Crystal record: BaCdC2O6 (R-3m)

This crystal was modelled from BaMgC2O6 (R32) by replacing Mg by Cd.

We optimised the atoms and lattice with plane-wave PBEsol in VASP, keeping the symmetry. We then ran the hybrid HSE06@PBE (GPAW) on the result. For comparison we relaxed it with the machine-learned potential MACE-MPA-0 and LAK (VASP).

Computing times, on virtual CPUs of a shared Intel Xeon server
Method | k-points | One run
PBEsol (VASP) | 6×6×6 | not given
LAK (VASP) | 6×6×6 | not given
HSE06@PBE (GPAW) | 3×3×3 | 3.2 min on 2 CPUs
MACE-MPA-0 | n/a | under 1 s on 1 CPU
One run is the wall time to compute the 10-atom cell from scratch, at fixed geometry with those k-points, plus any analysis of its bands, orbitals and charges, which differs between methods.

A machine-learned potential finds that this structure, once disturbed, distorts and gains at least 24 meV per atom. The formation energy's elemental references include diamond-cubic C.

data_BaCdC2O6
_symmetry_space_group_name_H-M 'R-3m'
_symmetry_Int_Tables_number 166
_cell_length_a 5.134
_cell_length_b 5.134
_cell_length_c 17.792
_cell_angle_alpha 90
_cell_angle_beta 90
_cell_angle_gamma 120
loop_
_atom_site_label
_atom_site_fract_x
_atom_site_fract_y
_atom_site_fract_z
C1 0 0 0.2492
O1 0.5214 0.0428 0.0817
Cd1 0 0 0.5
Ba1 0 0 0

Cd has 6 O at 2.25 Å.

At 0 K, PBEsol finds it unstable, with imaginary vibration at the zone centre (down to 117i cm⁻¹).

Property | Method and value
Band gap (eV) | PBEsol gives 2.67, HSE06@PBE gives 4.77, LAK gives 3.51
Formation energy (eV/atom) | PBEsol gives −1.849, MACE-MPA-0 gives −1.943, LAK gives −2.039
Volume per atom (Å³) | PBEsol gives 13.54, MACE-MPA-0 gives 14.43, LAK gives 13.97
Mean static permittivity | PBEsol gives 13.2
Bulk modulus (GPa) | PBEsol gives 73, MACE-MPA-0 gives 65
Harmonic-mean electron mass (m_e) | PBEsol gives 0.644

In PBEsol the gap is indirect; the valence edge is mainly O p; the conduction edge is mainly Cd s and C p.